Relaxed structures: BeI2

In BeI2, one Be atom in 10 was replaced by Li or Cu. All runs used one cell of 30 atoms, in which the atoms and the lattice relaxed.

BeI2 (C2/c), relaxed in PBE+D3(BJ) (GPAW):
{"group": "C2/c", "cell": {"a": 8.429, "b": 11.278, "c": 5.943, "beta": 134.83}, "sites": [["Be", "4e", 0, 0.25, 0.25], ["I", "8f", 0.25, 0.1307, 0.7261]]}

Li substituting for Be in BeI2 (C2/c), 1 in 10, relaxed in PBE+D3(BJ) (GPAW):
{"group": "C2", "cell": {"a": 18.451, "b": 11.243, "c": 13.066, "beta": 133.26}, "sites": [["Be", "2a", 0, 0.8972, 0], ["Be", "4c", 0.0986, 0.4015, 0.8967], ["Be", "4c", 0.1013, 0.3996, 0.4016], ["Be", "4c", 0.1995, 0.8978, 0.3002], ["Be", "4c", 0.2014, 0.9035, 0.8018], ["I", "4c", 0.0428, 0.5205, 0.6988], ["I", "4c", 0.0467, 0.2824, 0.204], ["I", "4c", 0.0538, 0.7795, 0.1972], ["I", "4c", 0.0656, 0.0276, 0.7193], ["I", "4c", 0.1451, 0.0165, 0.1041], ["I", "4c", 0.1494, 0.5233, 0.0889], ["I", "4c", 0.1551, 0.2782, 0.596], ["I", "4c", 0.1664, 0.7745, 0.6261], ["I", "4c", 0.2425, 0.2817, 0.9993], ["I", "4c", 0.2476, 0.5168, 0.5039], ["Li", "2b", 0, 0.896, 0.5]]}

Cu substituting for Be in BeI2 (C2/c), 1 in 10, spin-polarized, relaxed in PBE+D3(BJ) (GPAW):
{"group": "C2", "cell": {"a": 18.917, "b": 11.092, "c": 13.376, "beta": 134.53}, "sites": [["Be", "2a", 0, 0.8974, 0], ["Be", "4c", 0.0974, 0.4017, 0.8943], ["Be", "4c", 0.1005, 0.4, 0.4036], ["Be", "4c", 0.2004, 0.8979, 0.2985], ["Be", "4c", 0.2052, 0.9015, 0.8071], ["Cu", "2b", 0, 0.8993, 0.5], ["I", "4c", 0.0433, 0.521, 0.6991], ["I", "4c", 0.0472, 0.2819, 0.2085], ["I", "4c", 0.0562, 0.7779, 0.1961], ["I", "4c", 0.0628, 0.0181, 0.7163], ["I", "4c", 0.1444, 0.0176, 0.103], ["I", "4c", 0.1504, 0.5246, 0.086], ["I", "4c", 0.1552, 0.2766, 0.5964], ["I", "4c", 0.1613, 0.7843, 0.6183], ["I", "4c", 0.24, 0.2777, 0.9993], ["I", "4c", 0.245, 0.5207, 0.5082]]}
